CuAg2N (C2/m)

This crystal was derived from Ag3O (P-31m) by replacing 33.3% of the Ag by Cu in an ordered pattern, then replacing O by N.

We optimised the atoms and lattice with plane-wave r2SCAN in our DFT code, keeping the symmetry. We then ran the hybrid HSE06 (our DFT code) on the result. For comparison we relaxed it with PBEsol (VASP) and LDA+U (our DFT code; an effective U of 5 eV on Cu d (orthogonalised atomic orbitals)).

Computing times, on virtual CPUs of a shared AMD EPYC server
Method | k-points | One run
r2SCAN (our DFT code) | 8×8×7 | 1.8 min on 1 CPU
r2SCAN (VASP) | 8×8×7 | not given
PBEsol (VASP) | 8×8×7 | not given
LDA+U (our DFT code) | 8×8×7 | 59 s on 1 CPU
r2SCAN (our DFT code, second run) | 8×8×7 | 59 s on 1 CPU
HSE06 (our DFT code) | 7×7×6 | 95 s on 6 CPUs
PBEsol+DMFT (w2dynamics) | 8×8×8 | not given
One run is the wall time to compute the 8-atom cell from scratch, at fixed geometry with those k-points, plus any analysis of its bands, orbitals and charges, which differs between methods. DMFT's k-points and times are for primitive cells, which can have fewer atoms, and one run covers its bands and all the iterations of its loop.

HSE06 tends to make a metal's bands too wide and its moments too large, so a GGA is often nearer to measurement. The density of states is a broadened average over interpolated bands, and can be 20% or more from the value at the Fermi level itself.

The crystal is monoclinic (C2/m). Its primitive cell in extended XYZ format, in Å:
8
Lattice="5.2278 0.1025 -0.1461 -2.5251 4.3736 0.2921 -0.1466 0.254 4.745" pbc="T T T"
N -0.115 2.849 0.146
N 2.818 1.627 0
Ag -0.968 4.457 1.583
Ag 3.524 0.273 3.308
Ag 1.851 3.169 1.437
Ag 0.705 1.561 3.454
Cu -0.82 1.421 1.222
Cu -1.851 3.207 3.815

At 0 K, the machine-learned potential MACE-MPA-0 finds no imaginary vibration in a supercell of 64 atoms. In r2SCAN it is unstable against its elements.

Property | r2SCAN | HSE06 | PBEsol | LDA+U
Formation energy (eV/atom) | 0.646 | n/a | 0.613 | n/a
Volume per atom (Å³) | 13.67 | n/a | 13.20 | 12.70
Density of states at E_F (states/eV per atom) | 0.36 | 0.11 | 0.43 | 0.43

It has no band gap in r2SCAN, and the states at the Fermi level are mainly N p and Cu d. It has none in HSE06 either. Dynamical mean-field theory (PBEsol+DMFT in w2dynamics; U = 9.4 eV and J = 0.98 eV on Cu d; a static U of 6 eV on N p) describes the paramagnet at 600 K. Such results depend on U and J, and some true Mott insulators stay metals. The paramagnet is a Fermi liquid. It has a mass enhancement of 1.0 and no large unscreened d moment.